Relaxed structures: ZrAgZn2

In ZrAgZn2, one Zn atom in 16 was replaced by Al or Cu. All runs used one cell of 32 atoms, in which the atoms and the lattice relaxed.

ZrAgZn2 (P4/mmm), relaxed in r2SCAN:
{"group": "P4/mmm", "cell": {"a": 3.11, "c": 6.987}, "sites": [["Ag", "1b", 0, 0, 0.5], ["Zn", "2h", 0.5, 0.5, 0.2712], ["Zr", "1a", 0, 0, 0]]}

ZrAgZn2 (P4/mmm), relaxed in PBEsol:
{"group": "P4/mmm", "cell": {"a": 3.087, "c": 6.902}, "sites": [["Ag", "1b", 0, 0, 0.5], ["Zn", "2h", 0.5, 0.5, 0.271], ["Zr", "1a", 0, 0, 0]]}

ZrAgZn2 (P4/mmm), relaxed in r2SCAN+SOC:
{"group": "P4/mmm", "cell": {"a": 3.113, "c": 6.965}, "sites": [["Ag", "1b", 0, 0, 0.5], ["Zn", "2h", 0.5, 0.5, 0.2714], ["Zr", "1a", 0, 0, 0]]}

ZrAgZn2 (P4/mmm), relaxed in HSE06:
{"group": "P4/mmm", "cell": {"a": 3.122, "c": 7.097}, "sites": [["Ag", "1b", 0, 0, 0.5], ["Zn", "2h", 0.5, 0.5, 0.2684], ["Zr", "1a", 0, 0, 0]]}

ZrAgZn2 (P4/mmm), relaxed in HISS:
{"group": "P4/mmm", "cell": {"a": 3.128, "c": 7.038}, "sites": [["Ag", "1b", 0, 0, 0.5], ["Zn", "2h", 0.5, 0.5, 0.2689], ["Zr", "1a", 0, 0, 0]]}

Al substituting for Zn in ZrAgZn2 (P4/mmm), 1 in 16, relaxed in r2SCAN:
{"group": "I4mm", "cell": {"a": 8.786, "c": 14.043}, "sites": [["Ag", "8d", 0, 0.2503, 0.7491], ["Ag", "8d", 0, 0.2518, 0.2512], ["Al", "2a", 0, 0, 0.1401], ["Zn", "2a", 0, 0, 0.364], ["Zn", "2a", 0, 0, 0.6351], ["Zn", "2a", 0, 0, 0.8634], ["Zn", "4b", 0, 0.5, 0.1348], ["Zn", "4b", 0, 0.5, 0.365], ["Zn", "8c", 0.249, 0.249, 0.135], ["Zn", "8c", 0.2492, 0.2492, 0.8645], ["Zr", "8d", 0, 0.2496, 0.9996], ["Zr", "8d", 0, 0.2499, 0.5]]}

Al substituting for Zn in ZrAgZn2 (P4/mmm), 1 in 16, relaxed in PBEsol:
{"group": "I4mm", "cell": {"a": 8.702, "c": 13.947}, "sites": [["Ag", "8d", 0, 0.2503, 0.7492], ["Ag", "8d", 0, 0.2518, 0.2511], ["Al", "2a", 0, 0, 0.14], ["Zn", "2a", 0, 0, 0.3644], ["Zn", "2a", 0, 0, 0.635], ["Zn", "2a", 0, 0, 0.8636], ["Zn", "4b", 0, 0.5, 0.1347], ["Zn", "4b", 0, 0.5, 0.3652], ["Zn", "8c", 0.2492, 0.2492, 0.1348], ["Zn", "8c", 0.2494, 0.2494, 0.8647], ["Zr", "8d", 0, 0.2498, 0.9994], ["Zr", "8d", 0, 0.2499, 0.5]]}

Al substituting for Zn in ZrAgZn2 (P4/mmm), 1 in 16, relaxed in r2SCAN+SOC:
{"group": "I4mm", "cell": {"a": 8.781, "c": 14.051}, "sites": [["Ag", "8d", 0, 0.2503, 0.7491], ["Ag", "8d", 0, 0.2518, 0.2512], ["Al", "2a", 0, 0, 0.1401], ["Zn", "2a", 0, 0, 0.364], ["Zn", "2a", 0, 0, 0.6352], ["Zn", "2a", 0, 0, 0.8634], ["Zn", "4b", 0, 0.5, 0.1349], ["Zn", "4b", 0, 0.5, 0.365], ["Zn", "8c", 0.249, 0.249, 0.135], ["Zn", "8c", 0.2493, 0.2493, 0.8645], ["Zr", "8d", 0, 0.2496, 0.9996], ["Zr", "8d", 0, 0.2499, 0.5]]}

Al substituting for Zn in ZrAgZn2 (P4/mmm), 1 in 16, relaxed in HSE06:
{"group": "I4mm", "cell": {"a": 8.835, "c": 14.199}, "sites": [["Ag", "8d", 0, 0.2505, 0.7493], ["Ag", "8d", 0, 0.2508, 0.2507], ["Al", "2a", 0, 0, 0.1378], ["Zn", "2a", 0, 0, 0.3653], ["Zn", "2a", 0, 0, 0.6339], ["Zn", "2a", 0, 0, 0.8646], ["Zn", "4b", 0, 0.5, 0.1337], ["Zn", "4b", 0, 0.5, 0.3661], ["Zn", "8c", 0.2493, 0.2493, 0.8657], ["Zn", "8c", 0.2495, 0.2495, 0.1338], ["Zr", "8d", 0, 0.2491, 0.0002], ["Zr", "8d", 0, 0.25, 0.5]]}

Al substituting for Zn in ZrAgZn2 (P4/mmm), 1 in 16, relaxed in HISS:
{"group": "I4mm", "cell": {"a": 8.823, "c": 14.178}, "sites": [["Ag", "8d", 0, 0.2504, 0.7492], ["Ag", "8d", 0, 0.2509, 0.2509], ["Al", "2a", 0, 0, 0.1378], ["Zn", "2a", 0, 0, 0.3652], ["Zn", "2a", 0, 0, 0.6341], ["Zn", "2a", 0, 0, 0.8646], ["Zn", "4b", 0, 0.5, 0.1339], ["Zn", "4b", 0, 0.5, 0.3658], ["Zn", "8c", 0.2491, 0.2491, 0.8656], ["Zn", "8c", 0.2493, 0.2493, 0.1339], ["Zr", "8d", 0, 0.2493, 0.0001], ["Zr", "8d", 0, 0.2499, 0.5]]}

Cu substituting for Zn in ZrAgZn2 (P4/mmm), 1 in 16, relaxed in r2SCAN:
{"group": "I4mm", "cell": {"a": 8.848, "c": 13.745}, "sites": [["Ag", "8d", 0, 0.2471, 0.2487], ["Ag", "8d", 0, 0.2499, 0.7506], ["Cu", "2a", 0, 0, 0.1293], ["Zn", "2a", 0, 0, 0.3643], ["Zn", "2a", 0, 0, 0.6363], ["Zn", "2a", 0, 0, 0.8653], ["Zn", "4b", 0, 0.5, 0.1367], ["Zn", "4b", 0, 0.5, 0.3636], ["Zn", "8c", 0.2495, 0.2495, 0.3642], ["Zn", "8c", 0.2497, 0.2497, 0.1365], ["Zr", "8d", 0, 0.2499, 0.5005], ["Zr", "8d", 0, 0.2499, 0.0006]]}

Cu substituting for Zn in ZrAgZn2 (P4/mmm), 1 in 16, relaxed in PBEsol:
{"group": "I4mm", "cell": {"a": 8.767, "c": 13.637}, "sites": [["Ag", "8d", 0, 0.2472, 0.2488], ["Ag", "8d", 0, 0.2499, 0.7505], ["Cu", "2a", 0, 0, 0.1294], ["Zn", "2a", 0, 0, 0.3642], ["Zn", "2a", 0, 0, 0.6361], ["Zn", "2a", 0, 0, 0.8653], ["Zn", "4b", 0, 0.5, 0.1365], ["Zn", "4b", 0, 0.5, 0.3638], ["Zn", "8c", 0.2495, 0.2495, 0.3643], ["Zn", "8c", 0.2496, 0.2496, 0.1363], ["Zr", "8d", 0, 0.2498, 0.0007], ["Zr", "8d", 0, 0.2499, 0.5005]]}

Cu substituting for Zn in ZrAgZn2 (P4/mmm), 1 in 16, relaxed in r2SCAN+SOC:
{"group": "I4mm", "cell": {"a": 8.851, "c": 13.729}, "sites": [["Ag", "8d", 0, 0.2471, 0.2487], ["Ag", "8d", 0, 0.2499, 0.7506], ["Cu", "2a", 0, 0, 0.1293], ["Zn", "2a", 0, 0, 0.3642], ["Zn", "2a", 0, 0, 0.6363], ["Zn", "2a", 0, 0, 0.8652], ["Zn", "4b", 0, 0.5, 0.1367], ["Zn", "4b", 0, 0.5, 0.3636], ["Zn", "8c", 0.2494, 0.2494, 0.3642], ["Zn", "8c", 0.2497, 0.2497, 0.1365], ["Zr", "8d", 0, 0.2499, 0.5005], ["Zr", "8d", 0, 0.25, 0.0005]]}

Cu substituting for Zn in ZrAgZn2 (P4/mmm), 1 in 16, relaxed in HSE06:
{"group": "I4mm", "cell": {"a": 8.93, "c": 13.813}, "sites": [["Ag", "8d", 0, 0.247, 0.2486], ["Ag", "8d", 0, 0.2495, 0.7507], ["Cu", "2a", 0, 0, 0.1282], ["Zn", "2a", 0, 0, 0.3658], ["Zn", "2a", 0, 0, 0.6347], ["Zn", "2a", 0, 0, 0.8672], ["Zn", "4b", 0, 0.5, 0.1356], ["Zn", "4b", 0, 0.5, 0.3648], ["Zn", "8c", 0.2494, 0.2494, 0.3656], ["Zn", "8c", 0.2498, 0.2498, 0.1352], ["Zr", "8d", 0, 0.2501, 0.5004], ["Zr", "8d", 0, 0.2504, 0.0004]]}

Cu substituting for Zn in ZrAgZn2 (P4/mmm), 1 in 16, relaxed in HISS:
{"group": "I4mm", "cell": {"a": 8.927, "c": 13.771}, "sites": [["Ag", "8d", 0, 0.2473, 0.2486], ["Ag", "8d", 0, 0.2494, 0.7507], ["Cu", "2a", 0, 0, 0.1288], ["Zn", "2a", 0, 0, 0.3657], ["Zn", "2a", 0, 0, 0.6346], ["Zn", "2a", 0, 0, 0.8674], ["Zn", "4b", 0, 0.5, 0.1357], ["Zn", "4b", 0, 0.5, 0.3647], ["Zn", "8c", 0.2494, 0.2494, 0.3655], ["Zn", "8c", 0.2499, 0.2499, 0.1353], ["Zr", "8d", 0, 0.2502, 0.5003], ["Zr", "8d", 0, 0.2506, 0.0003]]}
